Crystal record: La3YSc2O6 (C2/m)

This crystal was derived from LaYO2 (R-3m) by replacing 66.7% of the Y by Sc in an ordered pattern.

Structure relaxed by r2SCAN in the program VASP. Relaxed separately: PBEsol (VASP) and the machine-learned potential MACE-MPA-0.

Computing times, on virtual CPUs of a shared Intel Xeon server
Method | k-points | One run
r2SCAN (VASP) | 6×6×5 | 3.4 min on 12 CPUs
PBEsol (VASP) | 6×6×5 | 3.7 min on 6 CPUs
mBEEF (VASP) | 6×6×5 | 6.8 min on 6 CPUs
MACE-MPA-0 | n/a | under 1 s on 1 CPU
One run is the wall time to compute the 12-atom cell from scratch, at fixed geometry with those k-points, plus any analysis of its bands, orbitals and charges, which differs between methods.

The density of states is a broadened average over interpolated bands, and can be 20% or more from the value at the Fermi level itself.

The crystal is monoclinic (C2/m). Its primitive cell in POSCAR format:
La3YSc2O6
1.0
5.7588 -3.3248 0.0004
5.756 3.3199 0.0002
-1.9193 1.1081 6.2648
O Y Sc La
6 1 2 3
Direct
0.0603 0.6655 0.1778
0.385 0 0.1582
0.7258 0.3345 0.1778
0.615 0 0.8418
0.9397 0.3345 0.8222
0.2742 0.6655 0.8222
0.5 0 0.5
0.8332 0.3335 0.5
0.1668 0.6665 0.5
0 0 0
0.3321 0.3358 0
0.6679 0.6642 0

At 0 K, MACE-MPA-0 finds no imaginary vibration at the zone centre. Its r2SCAN energy of mixing from LaYO2 and LaScO2 in the R-3m structure is +5 meV/atom.

Property | Method and value
Formation energy (eV/atom) | r2SCAN gives −3.114, PBEsol gives −2.923, MACE-MPA-0 gives −2.965
Volume per atom (Å³) | r2SCAN gives 19.97, PBEsol gives 19.44, MACE-MPA-0 gives 20.27
Bulk modulus (GPa) | MACE-MPA-0 gives 95
Density of states within 0.4 eV of E_F (states/eV per atom) | r2SCAN gives 0.33, PBEsol gives 0.34

It has no band gap in r2SCAN. r2SCAN in the program GPAW has no result, as it didn't converge within the allowed steps.